Sn5ZnSSe5 (Pm)

This crystal was built from Cd5ZnSSe5 (Pm; itself made from CdSe by substitution) by replacing Cd by Sn.

Method
The geometry is from PBE (VASP, 450 eV cutoff) under symmetry constraints. Single-point runs followed with the hybrid PBE0@PBE (GPAW). Values from the machine-learned potential PET-OMat-S follow a separate relaxation.

Computing times, on virtual CPUs of a shared server
Method | k-points | One run
PBE (VASP) | 3×6×3 | not given
PBE0@PBE (GPAW) | 2×3×1 | 1.7 min on 4 CPUs
PET-OMat-S | n/a | under 1 s on 1 CPU
One run is the wall time to compute the 12-atom cell from scratch, at fixed geometry with those k-points, plus any analysis of its bands, orbitals and charges, which differs between methods.

An atom moved by 1.3 Å as the cell relaxed, so its bonds may not be those that it was built with. The cell's proportions changed by 72% as it relaxed. The PBE0@PBE k-mesh misses a band edge, which was reached by a step of 0.12 eV along the PBE bands. The formation energy's elemental references include the S8 molecule.

Structure
data_Sn5ZnSSe5
_symmetry_space_group_name_H-M 'Pm'
_symmetry_Int_Tables_number 6
_cell_length_a 8.492
_cell_length_b 4.113
_cell_length_c 10.459
_cell_angle_alpha 90
_cell_angle_beta 105.35
_cell_angle_gamma 90
loop_
_atom_site_label
_atom_site_fract_x
_atom_site_fract_y
_atom_site_fract_z
S1 0.9464 0 0.5582
Zn1 0.8963 0.5 0.6597
Se1 0.0532 0.5 0.8962
Se2 0.5023 0 0.9009
Se3 0.5873 0.5 0.5886
Se4 0.2141 0 0.2317
Se5 0.8001 0.5 0.2291
Sn1 0.9223 0 0.0274
Sn2 0.3923 0.5 0.0337
Sn3 0.3852 0 0.6295
Sn4 0.1231 0.5 0.3797
Sn5 0.6774 0 0.3652

Properties
Method | Band gap (eV) | Formation energy (eV/atom) | Volume per atom (Å³) | Bulk modulus (GPa)
PBE | 0.86 | −0.428 | 29.36 | n/a
PBE0@PBE | 1.98 | n/a | n/a | n/a
PET-OMat-S | n/a | −0.436 | 29.47 | 19

In PBE the gap is indirect; the valence edge is mainly Se p and Sn s.

Stability
At 0 K, PET-OMat-S finds no imaginary vibration in a supercell of 24 atoms.